Relaxed structures: TiSnSe2Te2

In TiSnSe2Te2, every Ti atom was replaced by V or Zr. Each began in the structure of TiSnSe2Te2, and the atoms and the lattice relaxed within its symmetry.

TiSnSe2Te2 (P2/m), relaxed in HSE06+D3(BJ) (our DFT code):
{"group": "P2/m", "cell": {"a": 6.101, "b": 3.63, "c": 6.87, "beta": 90.17}, "sites": [["Se", "2n", 0.2332, 0.5, 0.1565], ["Sn", "1f", 0, 0.5, 0.5], ["Te", "2m", 0.294, 0, 0.6957], ["Ti", "1a", 0, 0, 0]]}

TiSnSe2Te2 (P2/m), relaxed in LDA (CP2K):
{"group": "P2/m", "cell": {"a": 6.03, "b": 3.658, "c": 6.975, "beta": 90.06}, "sites": [["Se", "2n", 0.2302, 0.5, 0.8448], ["Sn", "1f", 0, 0.5, 0.5], ["Te", "2m", 0.2981, 0, 0.2993], ["Ti", "1a", 0, 0, 0]]}

VSnSe2Te2 (P2/m), spin-polarized, not the ground state, relaxed in r2SCAN+D3(BJ) (our DFT code) (doubtful):
{"group": "P2/m", "cell": {"a": 6.552, "b": 3.514, "c": 6.969, "beta": 90.15}, "sites": [["Se", "2n", 0.2128, 0.5, 0.8337], ["Sn", "1f", 0, 0.5, 0.5], ["Te", "2m", 0.288, 0, 0.2939], ["V", "1a", 0, 0, 0]]}

VSnSe2Te2 (P2/m), spin-polarized, not the ground state, relaxed in HSE06+D3(BJ) (our DFT code) (doubtful):
{"group": "P2/m", "cell": {"a": 6.134, "b": 3.496, "c": 6.907, "beta": 90.35}, "sites": [["Se", "2n", 0.225, 0.5, 0.8331], ["Sn", "1f", 0, 0.5, 0.5], ["Te", "2m", 0.3012, 0, 0.296], ["V", "1a", 0, 0, 0]]}

ZrSnSe2Te2 (P2/m), relaxed in rVV10 (our DFT code):
{"group": "P2/m", "cell": {"a": 6.362, "b": 3.9, "c": 7.317, "beta": 92.49}, "sites": [["Se", "2n", 0.2371, 0.5, 0.1662], ["Sn", "1f", 0, 0.5, 0.5], ["Te", "2m", 0.291, 0, 0.6911], ["Zr", "1a", 0, 0, 0]]}

ZrSnSe2Te2 (P2/m), relaxed in r2SCAN+D3(BJ) (our DFT code):
{"group": "P2/m", "cell": {"a": 6.566, "b": 3.868, "c": 7.027, "beta": 94.31}, "sites": [["Se", "2n", 0.2288, 0.5, 0.1758], ["Sn", "1f", 0, 0.5, 0.5], ["Te", "2m", 0.2765, 0, 0.6881], ["Zr", "1a", 0, 0, 0]]}

ZrSnSe2Te2 (P2/m), relaxed in HSE06+D3(BJ) (our DFT code):
{"group": "P2/m", "cell": {"a": 6.241, "b": 3.826, "c": 6.9, "beta": 93.91}, "sites": [["Se", "2n", 0.243, 0.5, 0.1725], ["Sn", "1f", 0, 0.5, 0.5], ["Te", "2m", 0.2872, 0, 0.6848], ["Zr", "1a", 0, 0, 0]]}

ZrSnSe2Te2 (P2/m), relaxed in LDA (CP2K):
{"group": "P2/m", "cell": {"a": 6.216, "b": 3.806, "c": 7.045, "beta": 93.49}, "sites": [["Se", "2n", 0.2384, 0.5, 0.1727], ["Sn", "1f", 0, 0.5, 0.5], ["Te", "2m", 0.2901, 0, 0.6924], ["Zr", "1a", 0, 0, 0]]}

ZrSnSe2Te2 (P2/m), held on the lattice of TiSnSe2Te2, relaxed in rVV10 (our DFT code):
{"group": "P2/m", "cell": {"a": 6.229, "b": 3.747, "c": 7.239, "beta": 90.76}, "sites": [["Se", "2n", 0.2478, 0.5, 0.8418], ["Sn", "1f", 0, 0.5, 0.5], ["Te", "2m", 0.3017, 0, 0.3149], ["Zr", "1a", 0, 0, 0]]}

ZrSnSe2Te2 (P2/m), held on the lattice of TiSnSe2Te2, relaxed in r2SCAN+D3(BJ) (our DFT code):
{"group": "P2/m", "cell": {"a": 6.392, "b": 3.735, "c": 6.911, "beta": 91.66}, "sites": [["Se", "2n", 0.241, 0.5, 0.1684], ["Sn", "1f", 0, 0.5, 0.5], ["Te", "2m", 0.2865, 0, 0.6809], ["Zr", "1a", 0, 0, 0]]}

ZrSnSe2Te2 (P2/m), held on the lattice of TiSnSe2Te2, relaxed in HSE06+D3(BJ) (our DFT code):
{"group": "P2/m", "cell": {"a": 6.1, "b": 3.63, "c": 6.87, "beta": 90.2}, "sites": [["Se", "2n", 0.2538, 0.5, 0.1644], ["Sn", "1f", 0, 0.5, 0.5], ["Te", "2m", 0.2984, 0, 0.6803], ["Zr", "1a", 0, 0, 0]]}
